CaNd3Mn4O12 (Pm)

The starting structure is Materials Project mp-1227174.

Method
VASP relaxed the atoms and the lattice in PBE+U, with PBE PAW potentials (O, Ca_pv, Mn_pv, Nd_3), a 520 eV cutoff, Gaussian smearing of 0.05 eV, U = 3.9 eV on Mn d and 4×3×4 k-points along the computed cell's own vectors. r2SCAN was run once at that geometry, with no U, from the same starting spins. The spins are collinear and spin–orbit coupling is left out, so no moment has an orbital part. An atom's moment is the part within a sphere round it, so the atoms' moments needn't add up to the cell's. In a test, such moments on V to Ni lay typically 0.2 to 0.4 μB from measured ordered moments. In a test, a search of spin orders like the one below ended with antiparallel spins for three in four known antiferromagnets, and with parallel ones for seven in eight ferromagnets.

Computing times, on virtual CPUs of a shared server
Method | k-points | Work | Runs | Total CPU time
PBE+U (VASP) | 4×3×4 | 1 cell of 20 atoms, relaxed | 6 | 2.8 h
r2SCAN (VASP) | 4×3×4 | 1 cell of 20 atoms, fixed geometry | 1 | 70 min
A total includes any relaxation, mostly from another method's geometry, and further runs for band edges, spin states, other properties or references, whose cells and meshes can differ.

The 4f electrons of Nd are frozen in the core, as in Nd³⁺, so no computed moment includes theirs. By Hund's rules the free ion has 3.27 μB, from spin and orbit together, and a crystal's field can lower that. In a metal, r2SCAN tends to overstate moments. The PBE+U formation energy is against the pure elements, each relaxed by the same method but with no U on Mn. It includes the fitted corrections of Wang et al. (2021) that the Materials Project uses: −0.687 eV for each O and −1.668 eV for each Mn. In a test on known compounds, such values lay typically 0.05 eV per atom from measured enthalpies, and over 0.18 in one case of ten. It doesn't show whether the crystal is stable against other compounds.

Structure
The crystal is monoclinic (Pm). Its 20-atom cell in JSON:
{"lattice_angstrom": [[5.4678, 0.0, 0.0534], [0.0, 7.7412, 0.0], [-0.0109, 0.0, 5.6251]], "species": ["O", "O", "O", "O", "O", "O", "O", "O", "O", "O", "O", "O", "Ca", "Mn", "Mn", "Mn", "Mn", "Nd", "Nd", "Nd"], "fractional": [[0.5843, 0.5, 0.028], [0.9117, 0.5, 0.5232], [0.4194, 0.0, 0.9797], [0.0857, 0.0, 0.4823], [0.7178, 0.7991, 0.293], [0.7883, 0.2057, 0.7932], [0.2857, 0.2949, 0.7046], [0.2051, 0.7105, 0.2011], [0.2857, 0.7051, 0.7046], [0.2051, 0.2895, 0.2011], [0.7178, 0.2009, 0.293], [0.7883, 0.7943, 0.7932], [0.4888, 0.5, 0.4499], [0.0014, 0.2533, 0.4988], [0.4996, 0.7471, 0.002], [0.0014, 0.7467, 0.4988], [0.4996, 0.2529, 0.002], [0.012, 0.5, 0.9469], [0.5129, 0.0, 0.5524], [0.9893, 0.0, 0.0524]]}

Spin moments in μB, without the 4f electrons of Nd, in the same order of atoms:
PBE+U: −0.05 −0.06 −0.05 −0.06 −0.04 −0.05 −0.05 −0.05 −0.05 −0.05 −0.04 −0.05 0.01 3.76 3.85 3.76 3.85 0.02 0.01 0.01
r2SCAN: 0.01 0.00 0.00 0.00 0.01 0.00 0.01 0.01 0.01 0.01 0.01 0.00 0.01 3.56 3.65 3.56 3.65 0.01 0.01 0.01

Results
Property | Method and value
Net spin moment of the 20-atom cell, without the 4f electrons of Nd | PBE+U gives 15.00 μB, r2SCAN gives 15.00 μB
Formation energy | PBE+U gives −2.867 eV/atom
Volume | PBE+U gives 11.90 Å³ per atom

In PBE+U the state given has parallel spins, and no gap or one of under 0.1 eV. Its spins started with sizes of 5 μB on Mn. The crystal was first relaxed from a start with parallel spins, and two other patterns of signs were then tried at that geometry. The first state is the one given. The nearest other had antiparallel spins that cancel, and lay 83 meV per atom of Mn above it. An order that wasn't tried may lie lower. The relaxation kept the symmetry of the atoms and their starting spins. Any distortions of under 0.02 Å were then averaged out.